Crystal record: CdHg3Te2Se2 (C2)

CdHg3Te2Se2 was built from CdHg3Se4 (I-42m) by replacing 50% of the Se by Te in an ordered pattern.

How was it computed?
Our DFT code relaxed the cell in r2SCAN, with our DFT code's soft PAW datasets, plane waves to 500 eV, Gaussian smearing of 0.02 eV. That geometry also served for the hybrid HSE06 (VASP). A copy was also relaxed with PBEsol (our DFT code).

Computing times, on virtual CPUs of a shared AMD EPYC server
Method | k-points | One run
r2SCAN (our DFT code) | 6×6×6 | 3 min on 1 CPU
r2SCAN (VASP) | 6×6×6 | not given
PBEsol (our DFT code) | 6×6×6 | 2.4 min on 1 CPU
MS2 (VASP) | 6×6×6 | not given
HSE06 (VASP) | 3×3×3 | not given
HISS (our DFT code) | 3×3×3 | 74 s on 2 CPUs
One run is the wall time to compute the 8-atom cell from scratch, at fixed geometry with those k-points, plus any analysis of its bands, orbitals and charges, which differs between methods. Semilocal runs correct the energies, forces and stresses of HISS (our DFT code) for a coarse k-mesh, and a single run's time leaves them out.

Spin-orbit coupling is left out of the properties listed below, though the crystal holds Hg and Te.

Where are the atoms?
The crystal is monoclinic (C2). Its primitive cell in POSCAR format:
CdHg3Te2Se2
1.0
-3.1868 3.1838 6.3666
3.1868 -3.182 6.3657
3.1868 3.182 -6.3657
Te Se Cd Hg
2 2 1 3
Direct
0.1297 0.6253 0.0031
0.8703 0.8734 0.4956
0.3734 0.3764 0.5001
0.6266 0.1267 0.003
0.5 0.4724 0.9724
0 0.0162 0.0162
0.2672 0.7547 0.5221
0.7328 0.2549 0.4875

What does the calculation predict?
Property | Method and value
Band gap (eV) | r2SCAN gives 0.00, HSE06 gives 0.21, PBEsol gives 0.00
Formation energy (eV/atom) | r2SCAN gives −0.328, PBEsol gives −0.245
Volume per atom (Å³) | r2SCAN gives 32.29, PBEsol gives 31.42
Bulk modulus (GPa) | PBEsol gives 46
Shear modulus (GPa) | PBEsol gives 14
Debye temperature from elasticity (K) | PBEsol gives 147

It has no band gap in r2SCAN. The hybrid HISS in our DFT code disagrees on the band gap, giving 0.57 eV.

What is known of its stability?
At 0 K, r2SCAN finds no imaginary vibration at the zone centre. Its r2SCAN energy of mixing from CdHg3Se4 and CdHg3Te4 in the I-42m structure is +6 meV/atom.